Relaxed structures: Sc3Pd2Zn3

One point defect at a time was put into Sc3Pd2Zn3: Sc vacancy; Zn interstitial; Pd interstitial. The perfect cell has 24 atoms. Its lattice was held, and the atoms relaxed.

A neutral Sc vacancy in Sc3Pd2Zn3 (P-62m), 24-atom cell, relaxed in r2SCAN:
23
Lattice="6.948 0 3.4404 -3.474 6.0171 3.4404 -3.474 -6.0171 3.4404" pbc="T T T"
Zn -1.501 0 1.581
Zn 0.748 -1.491 1.715
Zn 0.748 1.491 1.715
Sc 2.756 0 3.399
Sc -1.48 -2.475 3.452
Sc -1.48 2.475 3.452
Zn 0.79 -1.487 5.02
Zn 0.79 1.487 5.02
Pd -0.015 -4.169 5.05
Pd 3.482 -1.962 5.1
Zn -1.379 0 5.077
Pd 3.482 1.962 5.1
Pd -0.015 4.169 5.05
Pd -3.494 -1.627 5.378
Pd -3.494 1.627 5.378
Sc -1.35 -2.439 6.838
Sc 2.717 0 6.821
Sc -1.35 2.439 6.838
Sc 2.057 -3.402 6.905
Sc 2.057 3.402 6.905
Zn 0.794 -1.336 8.765
Zn -1.529 0 8.811
Zn 0.794 1.336 8.765

A neutral Sc vacancy in Sc3Pd2Zn3 (P-62m), 24-atom cell, relaxed in PBEsol:
23
Lattice="6.8915 0 3.4147 -3.4458 5.9682 3.4147 -3.4458 -5.9682 3.4147" pbc="T T T"
Zn -1.485 0 1.545
Zn 0.751 -1.487 1.659
Zn 0.751 1.487 1.659
Sc -1.463 -2.417 3.425
Sc 2.725 0 3.351
Sc -1.463 2.417 3.425
Pd -0.01 -4.128 4.987
Zn 0.785 -1.462 4.987
Zn 0.785 1.462 4.987
Pd -0.01 4.128 4.987
Pd 3.453 -1.921 5.069
Zn -1.398 0 5.098
Pd 3.453 1.921 5.069
Pd -3.468 -1.65 5.35
Pd -3.468 1.65 5.35
Sc 2.03 -3.368 6.85
Sc -1.321 -2.437 6.791
Sc 2.679 0 6.805
Sc -1.321 2.437 6.791
Sc 2.03 3.368 6.85
Zn 0.789 -1.346 8.742
Zn -1.519 0 8.703
Zn 0.789 1.346 8.742

A neutral Zn interstitial in Sc3Pd2Zn3 (P-62m), 24-atom cell, relaxed in r2SCAN:
{"group": "R3m", "cell": {"a": 12.034, "c": 10.321}, "sites": [["Pd", "18c", 0.0049, 0.3347, 0.1664], ["Sc", "9b", 0.1902, 0.3805, 0.6677], ["Sc", "9b", 0.1978, 0.3957, 0.3364], ["Sc", "9b", 0.2018, 0.4035, 0.9949], ["Zn", "3a", 0, 0, 0.6797], ["Zn", "9b", 0.0746, 0.1492, 0.1461], ["Zn", "9b", 0.0774, 0.1547, 0.4936], ["Zn", "9b", 0.0804, 0.1607, 0.8575]]}

A neutral Zn interstitial in Sc3Pd2Zn3 (P-62m), 24-atom cell, relaxed in PBEsol:
{"group": "R3m", "cell": {"a": 11.936, "c": 10.244}, "sites": [["Pd", "18c", 0.0048, 0.3347, 0.1664], ["Sc", "9b", 0.1899, 0.3797, 0.6677], ["Sc", "9b", 0.1981, 0.3961, 0.3363], ["Sc", "9b", 0.2022, 0.4043, 0.9947], ["Zn", "3a", 0, 0, 0.6797], ["Zn", "9b", 0.0751, 0.1502, 0.1459], ["Zn", "9b", 0.0776, 0.1552, 0.4925], ["Zn", "9b", 0.0805, 0.161, 0.8591]]}

A neutral Pd interstitial in Sc3Pd2Zn3 (P-62m), 24-atom cell, relaxed in r2SCAN:
{"group": "R3m", "cell": {"a": 12.034, "c": 10.321}, "sites": [["Pd", "3a", 0, 0, 0.6736], ["Pd", "18c", 0.0034, 0.3352, 0.1666], ["Sc", "9b", 0.1916, 0.3832, 0.6691], ["Sc", "9b", 0.1995, 0.399, 0.995], ["Sc", "9b", 0.2004, 0.4008, 0.3352], ["Zn", "9b", 0.0751, 0.1502, 0.1533], ["Zn", "9b", 0.0796, 0.1591, 0.4857], ["Zn", "9b", 0.0801, 0.1602, 0.8595]]}

A neutral Pd interstitial in Sc3Pd2Zn3 (P-62m), 24-atom cell, relaxed in PBEsol:
{"group": "R3m", "cell": {"a": 11.936, "c": 10.244}, "sites": [["Pd", "3a", 0, 0, 0.674], ["Pd", "18c", 0.0036, 0.3351, 0.1665], ["Sc", "9b", 0.1908, 0.3816, 0.6691], ["Sc", "9b", 0.2, 0.4, 0.9948], ["Sc", "9b", 0.2006, 0.4013, 0.3354], ["Zn", "9b", 0.0755, 0.1511, 0.1521], ["Zn", "9b", 0.0796, 0.1591, 0.4849], ["Zn", "9b", 0.0801, 0.1602, 0.8614]]}
